Crystal record: CsKNbVN4 (Pmm2)

This crystal was built from CsVN2 (Fd-3m) by replacing 50% of the Cs by K in an ordered pattern, then making a 2 + 2 superlattice of V and Nb (001) planes.

Method
Structure relaxed by HSE06 in the program VASP. Relaxed separately: r2SCAN (VASP) and the machine-learned potential SevenNet-0.

Computing times, on virtual CPUs of a shared Intel Xeon server
Method | k-points | One run
HSE06 (VASP) | 3×3×2 | 10 min on 16 CPUs
r2SCAN (VASP) | 4×4×3 | 4.2 min on 4 CPUs
rMGGAC (VASP) | 4×4×3 | 20 min on 6 CPUs
DD-RSH-CAM (VASP) | 3×3×2 | 7.1 min on 16 CPUs
SevenNet-0 | n/a | under 1 s on 1 CPU
One run is the wall time to compute the 16-atom cell from scratch, at fixed geometry with those k-points, plus any analysis of its bands, orbitals and charges, which differs between methods. One run of DD-RSH-CAM (VASP) leaves out the run for its permittivity. Semilocal runs correct the energies, forces and stresses of HSE06 (VASP) for a coarse k-mesh, and a single run's time leaves them out.

A machine-learned potential finds that this structure, once disturbed, distorts and gains at least 26 meV per atom. The HSE06 k-mesh is coarse, which can put its gap about 0.05 eV off.

Structure
data_CsKNbVN4
_symmetry_space_group_name_H-M 'Pmm2'
_symmetry_Int_Tables_number 25
_cell_length_a 6.008
_cell_length_b 6.01
_cell_length_c 8.586
_cell_angle_alpha 90
_cell_angle_beta 90
_cell_angle_gamma 90
loop_
_atom_site_label
_atom_site_fract_x
_atom_site_fract_y
_atom_site_fract_z
N1 0.2495 0 0.875
N2 0.2494 0.5 0.3767
N3 0.5 0.2582 0.6094
N4 0 0.2579 0.1418
Nb1 0 0 0.0104
V1 0.5 0.5 0.4905
Nb2 0.5 0 0.7406
V2 0 0.5 0.2605
K1 0 0.5 0.7148
K2 0.5 0 0.2751
Cs1 0.5 0.5 0.0121
Cs2 0 0 0.4901

Properties
Band gap (eV): HSE06 gives 1.81, r2SCAN gives 1.21
Formation energy (eV/atom): HSE06 gives −0.840, r2SCAN gives −0.976, SevenNet-0 gives −0.790
Volume per atom (Å³): HSE06 gives 19.38, r2SCAN gives 19.65, SevenNet-0 gives 20.14
Harmonic-mean electron mass (m_e): HSE06 gives 0.369, r2SCAN gives 0.355

In HSE06 the gap is nearly direct in this ordered cell; the conduction edge is mainly V d and Nb d.

Stability
At 0 K, SevenNet-0 finds it unstable, with imaginary vibration at the zone centre (down to 111i cm⁻¹).